Relaxed structures: TaMoS2Se2

In TaMoS2Se2, one S atom in 8 (next to 3 Ta) was replaced by P, Cl or As. All runs used one cell of 24 atoms, in which the atoms and the lattice relaxed.

P substituting for S (next to 3 Ta) in TaMoS2Se2 (P3m1), 1 in 8, relaxed in PBE+D3(BJ) (VASP):
{"group": "P3m1", "cell": {"a": 6.585, "c": 12.328}, "sites": [["Mo", "1a", 0, 0, 0.2398], ["Mo", "3d", 0.5, 0.0001, 0.2389], ["P", "1a", 0, 0, 0.8882], ["S", "1c", "2/3", "1/3", 0.1174], ["S", "3d", 0.166, 0.332, 0.1174], ["S", "3d", 0.5006, 0.0011, 0.8864], ["Se", "1a", 0, 0, 0.6179], ["Se", "1c", "2/3", "1/3", 0.3756], ["Se", "3d", 0.167, 0.334, 0.3758], ["Se", "3d", 0.5001, 0.0001, 0.6189], ["Ta", "1c", "2/3", "1/3", 0.7607], ["Ta", "3d", 0.1651, 0.3302, 0.7627]]}

Cl substituting for S (next to 3 Ta) in TaMoS2Se2 (P3m1), 1 in 8, relaxed in PBE+D3(BJ) (VASP):
{"group": "P3m1", "cell": {"a": 6.573, "c": 12.402}, "sites": [["Cl", "1a", 0, 0, 0.8865], ["Mo", "1a", 0, 0, 0.2404], ["Mo", "3d", 0.5, 0, 0.2409], ["S", "1c", "2/3", "1/3", 0.1196], ["S", "3d", 0.167, 0.3341, 0.1196], ["S", "3d", 0.5019, 0.0038, 0.8855], ["Se", "1a", 0, 0, 0.6266], ["Se", "1c", "2/3", "1/3", 0.3766], ["Se", "3d", 0.1663, 0.3327, 0.3767], ["Se", "3d", 0.5, 0, 0.6161], ["Ta", "1c", "2/3", "1/3", 0.7579], ["Ta", "3d", 0.1758, 0.3515, 0.7586]]}

As substituting for S (next to 3 Ta) in TaMoS2Se2 (P3m1), 1 in 8, relaxed in PBE+D3(BJ) (VASP):
{"group": "P3m1", "cell": {"a": 6.583, "c": 12.39}, "sites": [["As", "1a", 0, 0, 0.9019], ["Mo", "1a", 0, 0, 0.2406], ["Mo", "3d", 0.5001, 0.0002, 0.2394], ["S", "1c", "2/3", "1/3", 0.1183], ["S", "3d", 0.0008, 0.5004, 0.8835], ["S", "3d", 0.1659, 0.3317, 0.1188], ["Se", "1a", 0, 0, 0.6171], ["Se", "1c", "2/3", "1/3", 0.3756], ["Se", "3d", 0.0003, 0.5002, 0.6179], ["Se", "3d", 0.167, 0.3341, 0.3759], ["Ta", "1c", "2/3", "1/3", 0.7602], ["Ta", "3d", 0.1647, 0.3293, 0.7599]]}
